Relaxed structures: Cd5HgZn2Se8

In Cd5HgZn2Se8, every Se atom was replaced by S or Te. Each began in the structure of Cd5HgZn2Se8, and the atoms and the lattice relaxed within its symmetry.

Cd5HgZn2Se8 (P3m1), relaxed in r2SCAN:
{"group": "P3m1", "cell": {"a": 4.248, "c": 28.04}, "sites": [["Cd", "1a", 0, 0, 0.6281], ["Cd", "1a", 0, 0, 0.8855], ["Cd", "1c", "2/3", "1/3", 0.2401], ["Cd", "1c", "2/3", "1/3", 0.4993], ["Cd", "1c", "2/3", "1/3", 0.7567], ["Hg", "1a", 0, 0, 0.3706], ["Se", "1a", 0, 0, 0.2061], ["Se", "1a", 0, 0, 0.4653], ["Se", "1a", 0, 0, 0.7225], ["Se", "1a", 0, 0, 0.9803], ["Se", "1c", "2/3", "1/3", 0.0935], ["Se", "1c", "2/3", "1/3", 0.3346], ["Se", "1c", "2/3", "1/3", 0.5938], ["Se", "1c", "2/3", "1/3", 0.8511], ["Zn", "1a", 0, 0, 0.1185], ["Zn", "1c", "2/3", "1/3", 0.0056]]}

Cd5HgZn2Se8 (P3m1), relaxed in PBEsol:
{"group": "P3m1", "cell": {"a": 4.216, "c": 27.803}, "sites": [["Cd", "1a", 0, 0, 0.6281], ["Cd", "1a", 0, 0, 0.8854], ["Cd", "1c", "2/3", "1/3", 0.2403], ["Cd", "1c", "2/3", "1/3", 0.4994], ["Cd", "1c", "2/3", "1/3", 0.7566], ["Hg", "1a", 0, 0, 0.3706], ["Se", "1a", 0, 0, 0.2064], ["Se", "1a", 0, 0, 0.4654], ["Se", "1a", 0, 0, 0.7225], ["Se", "1a", 0, 0, 0.9801], ["Se", "1c", "2/3", "1/3", 0.0935], ["Se", "1c", "2/3", "1/3", 0.3348], ["Se", "1c", "2/3", "1/3", 0.5939], ["Se", "1c", "2/3", "1/3", 0.851], ["Zn", "1a", 0, 0, 0.1184], ["Zn", "1c", "2/3", "1/3", 0.0053]]}

Cd5HgZn2S8 (P3m1), relaxed in PBEsol:
{"group": "P3m1", "cell": {"a": 4.031, "c": 26.581}, "sites": [["Cd", "1a", 0, 0, 0.6283], ["Cd", "1a", 0, 0, 0.8862], ["Cd", "1c", "2/3", "1/3", 0.2394], ["Cd", "1c", "2/3", "1/3", 0.4993], ["Cd", "1c", "2/3", "1/3", 0.7572], ["Hg", "1a", 0, 0, 0.3703], ["S", "1a", 0, 0, 0.2053], ["S", "1a", 0, 0, 0.4651], ["S", "1a", 0, 0, 0.7227], ["S", "1a", 0, 0, 0.9811], ["S", "1c", "2/3", "1/3", 0.0935], ["S", "1c", "2/3", "1/3", 0.334], ["S", "1c", "2/3", "1/3", 0.5938], ["S", "1c", "2/3", "1/3", 0.8516], ["Zn", "1a", 0, 0, 0.118], ["Zn", "1c", "2/3", "1/3", 0.0059]]}

Cd5HgZn2Te8 (P3m1), relaxed in PBEsol:
{"group": "P3m1", "cell": {"a": 4.504, "c": 29.721}, "sites": [["Cd", "1a", 0, 0, 0.6275], ["Cd", "1a", 0, 0, 0.8839], ["Cd", "1c", "2/3", "1/3", 0.2424], ["Cd", "1c", "2/3", "1/3", 0.4992], ["Cd", "1c", "2/3", "1/3", 0.7556], ["Hg", "1a", 0, 0, 0.3711], ["Te", "1a", 0, 0, 0.2085], ["Te", "1a", 0, 0, 0.4654], ["Te", "1a", 0, 0, 0.7217], ["Te", "1a", 0, 0, 0.9785], ["Te", "1c", "2/3", "1/3", 0.0936], ["Te", "1c", "2/3", "1/3", 0.3367], ["Te", "1c", "2/3", "1/3", 0.5935], ["Te", "1c", "2/3", "1/3", 0.8499], ["Zn", "1a", 0, 0, 0.1197], ["Zn", "1c", "2/3", "1/3", 0.0045]]}

Cd5HgZn2S8 (P3m1), held on the lattice of Cd5HgZn2Se8, relaxed in r2SCAN:
{"group": "P3m1", "cell": {"a": 4.248, "c": 28.041}, "sites": [["Cd", "1a", 0, 0, 0.6277], ["Cd", "1a", 0, 0, 0.8853], ["Cd", "1c", "2/3", "1/3", 0.239], ["Cd", "1c", "2/3", "1/3", 0.4988], ["Cd", "1c", "2/3", "1/3", 0.7564], ["Hg", "1a", 0, 0, 0.3698], ["S", "1a", 0, 0, 0.2059], ["S", "1a", 0, 0, 0.4654], ["S", "1a", 0, 0, 0.7227], ["S", "1a", 0, 0, 0.9806], ["S", "1c", "2/3", "1/3", 0.0936], ["S", "1c", "2/3", "1/3", 0.3343], ["S", "1c", "2/3", "1/3", 0.5939], ["S", "1c", "2/3", "1/3", 0.8515], ["Zn", "1a", 0, 0, 0.1195], ["Zn", "1c", "2/3", "1/3", 0.0072]]}

Cd5HgZn2S8 (P3m1), held on the lattice of Cd5HgZn2Se8, relaxed in PBEsol:
{"group": "P3m1", "cell": {"a": 4.216, "c": 27.803}, "sites": [["Cd", "1a", 0, 0, 0.6275], ["Cd", "1a", 0, 0, 0.8849], ["Cd", "1c", "2/3", "1/3", 0.2396], ["Cd", "1c", "2/3", "1/3", 0.4988], ["Cd", "1c", "2/3", "1/3", 0.7562], ["Hg", "1a", 0, 0, 0.3699], ["S", "1a", 0, 0, 0.2065], ["S", "1a", 0, 0, 0.4654], ["S", "1a", 0, 0, 0.7226], ["S", "1a", 0, 0, 0.9802], ["S", "1c", "2/3", "1/3", 0.0937], ["S", "1c", "2/3", "1/3", 0.3348], ["S", "1c", "2/3", "1/3", 0.5939], ["S", "1c", "2/3", "1/3", 0.8513], ["Zn", "1a", 0, 0, 0.1196], ["Zn", "1c", "2/3", "1/3", 0.0068]]}
